Relaxed structures: RuSn2

The amount of Fe in RuSn2 was varied, by putting it in place of one Ru atom in cells of 24 and 12 atoms. In each cell the atoms and the lattice relaxed.

RuSn2 (I4/mcm), relaxed in MS0 (VASP):
{"group": "I4/mcm", "cell": {"a": 6.345, "c": 5.72}, "sites": [["Ru", "4a", 0, 0, 0.25], ["Sn", "8h", 0.1636, 0.3364, 0.5]]}

Fe substituting for Ru in RuSn2 (I4/mcm), 12.5% Fe, spin-polarized, relaxed in PBEsol (our DFT code):
{"group": "I422", "cell": {"a": 9.063, "c": 11.208}, "sites": [["Fe", "2a", 0, 0, 0], ["Ru", "2b", 0, 0, 0.5], ["Ru", "4c", 0, 0.5, 0], ["Ru", "4d", 0, 0.5, 0.25], ["Ru", "4e", 0, 0, 0.2357], ["Sn", "16k", 0.0868, 0.2479, 0.373], ["Sn", "16k", 0.0893, 0.2543, 0.8763]]}

Fe substituting for Ru in RuSn2 (I4/mcm), 12.5% Fe, spin-polarized, relaxed in r2SCAN (VASP) (doubtful):
{"group": "I422", "cell": {"a": 9.133, "c": 11.33}, "sites": [["Fe", "2a", 0, 0, 0], ["Ru", "2b", 0, 0, 0.5], ["Ru", "4c", 0, 0.5, 0], ["Ru", "4d", 0, 0.5, 0.25], ["Ru", "4e", 0, 0, 0.2334], ["Sn", "16k", 0.0873, 0.2476, 0.3734], ["Sn", "16k", 0.0891, 0.2572, 0.8741]]}

Fe substituting for Ru in RuSn2 (I4/mcm), 12.5% Fe, spin-polarized, relaxed in HSE06 (our DFT code) (doubtful):
{"group": "I422", "cell": {"a": 9.081, "c": 11.316}, "sites": [["Fe", "2a", 0, 0, 0], ["Ru", "2b", 0, 0, 0.5], ["Ru", "4c", 0, 0.5, 0], ["Ru", "4d", 0, 0.5, 0.25], ["Ru", "4e", 0, 0, 0.2316], ["Sn", "16k", 0.0873, 0.2479, 0.3742], ["Sn", "16k", 0.0881, 0.2597, 0.8718]]}

Fe substituting for Ru in RuSn2 (I4/mcm), 12.5% Fe, spin-polarized, relaxed in HISS (our DFT code) (doubtful):
{"group": "I422", "cell": {"a": 9.18, "c": 10.991}, "sites": [["Fe", "2a", 0, 0, 0], ["Ru", "2b", 0, 0, 0.5], ["Ru", "4c", 0, 0.5, 0], ["Ru", "4d", 0, 0.5, 0.25], ["Ru", "4e", 0, 0, 0.2315], ["Sn", "16k", 0.0884, 0.2405, 0.3728], ["Sn", "16k", 0.0918, 0.2541, 0.872]]}

Fe substituting for Ru in RuSn2 (I4/mcm), 25% Fe, spin-polarized, relaxed in PBEsol (our DFT code):
{"group": "P422", "cell": {"a": 6.418, "c": 5.558}, "sites": [["Fe", "1b", 0, 0, 0.5], ["Ru", "1a", 0, 0, 0], ["Ru", "1c", 0.5, 0.5, 0], ["Ru", "1d", 0.5, 0.5, 0.5], ["Sn", "8p", 0.1637, 0.3397, 0.7502]]}

Fe substituting for Ru in RuSn2 (I4/mcm), 25% Fe, spin-polarized, relaxed in r2SCAN (VASP):
{"group": "P422", "cell": {"a": 6.487, "c": 5.617}, "sites": [["Fe", "1b", 0, 0, 0.5], ["Ru", "1a", 0, 0, 0], ["Ru", "1c", 0.5, 0.5, 0], ["Ru", "1d", 0.5, 0.5, 0.5], ["Sn", "8p", 0.1661, 0.3433, 0.7543]]}

Fe substituting for Ru in RuSn2 (I4/mcm), 25% Fe, spin-polarized, relaxed in MS0 (VASP):
{"group": "P422", "cell": {"a": 6.451, "c": 5.564}, "sites": [["Fe", "1b", 0, 0, 0.5], ["Ru", "1a", 0, 0, 0], ["Ru", "1c", 0.5, 0.5, 0], ["Ru", "1d", 0.5, 0.5, 0.5], ["Sn", "8p", 0.1667, 0.3437, 0.7547]]}

Fe substituting for Ru in RuSn2 (I4/mcm), 25% Fe, spin-polarized, relaxed in HSE06 (our DFT code) (doubtful):
{"group": "P422", "cell": {"a": 6.47, "c": 5.613}, "sites": [["Fe", "1b", 0, 0, 0.5], ["Ru", "1a", 0, 0, 0], ["Ru", "1c", 0.5, 0.5, 0], ["Ru", "1d", 0.5, 0.5, 0.5], ["Sn", "8p", 0.1688, 0.3457, 0.7574]]}

Fe substituting for Ru in RuSn2 (I4/mcm), 25% Fe, spin-polarized, relaxed in HISS (our DFT code) (doubtful):
{"group": "P422", "cell": {"a": 6.442, "c": 5.605}, "sites": [["Fe", "1b", 0, 0, 0.5], ["Ru", "1a", 0, 0, 0], ["Ru", "1c", 0.5, 0.5, 0], ["Ru", "1d", 0.5, 0.5, 0.5], ["Sn", "8p", 0.1696, 0.3476, 0.7588]]}
